Relaxed structures: Ir2NiCuAl2

In Ir2NiCuAl2, every Ni atom was replaced by Ti, Co or Ag. Each began in the structure of Ir2NiCuAl2, and the atoms and the lattice relaxed within its symmetry.

Ir2NiCuAl2 (P4mm), relaxed in PBEsol (VASP):
{"group": "P4mm", "cell": {"a": 2.966, "c": 17.21}, "sites": [["Al", "1a", 0, 0, 0.0037], ["Al", "1a", 0, 0, 0.165], ["Al", "1a", 0, 0, 0.3421], ["Al", "1a", 0, 0, 0.6621], ["Cu", "1a", 0, 0, 0.4896], ["Cu", "1a", 0, 0, 0.8349], ["Ir", "1b", 0.5, 0.5, 0.2517], ["Ir", "1b", 0.5, 0.5, 0.5763], ["Ir", "1b", 0.5, 0.5, 0.7477], ["Ir", "1b", 0.5, 0.5, 0.9237], ["Ni", "1b", 0.5, 0.5, 0.0871], ["Ni", "1b", 0.5, 0.5, 0.4161]]}

Ir2AgCuAl2 (P4mm), relaxed in r2SCAN (VASP):
{"group": "P4mm", "cell": {"a": 2.97, "c": 19.15}, "sites": [["Ag", "1b", 0.5, 0.5, 0.0758], ["Ag", "1b", 0.5, 0.5, 0.4278], ["Al", "1a", 0, 0, 0.1731], ["Al", "1a", 0, 0, 0.334], ["Al", "1a", 0, 0, 0.6704], ["Al", "1a", 0, 0, 0.9774], ["Cu", "1a", 0, 0, 0.5126], ["Cu", "1a", 0, 0, 0.8266], ["Ir", "1b", 0.5, 0.5, 0.2529], ["Ir", "1b", 0.5, 0.5, 0.5941], ["Ir", "1b", 0.5, 0.5, 0.7471], ["Ir", "1b", 0.5, 0.5, 0.9082]]}

Ir2AgCuAl2 (P4mm), held on the lattice of Ir2NiCuAl2, relaxed in PBEsol (VASP):
{"group": "P4mm", "cell": {"a": 2.967, "c": 17.21}, "sites": [["Ag", "1b", 0.5, 0.5, 0.0798], ["Ag", "1b", 0.5, 0.5, 0.423], ["Al", "1a", 0, 0, 0.1697], ["Al", "1a", 0, 0, 0.3367], ["Al", "1a", 0, 0, 0.668], ["Al", "1a", 0, 0, 0.9867], ["Cu", "1a", 0, 0, 0.5039], ["Cu", "1a", 0, 0, 0.8297], ["Ir", "1b", 0.5, 0.5, 0.2544], ["Ir", "1b", 0.5, 0.5, 0.5868], ["Ir", "1b", 0.5, 0.5, 0.7492], ["Ir", "1b", 0.5, 0.5, 0.9121]]}
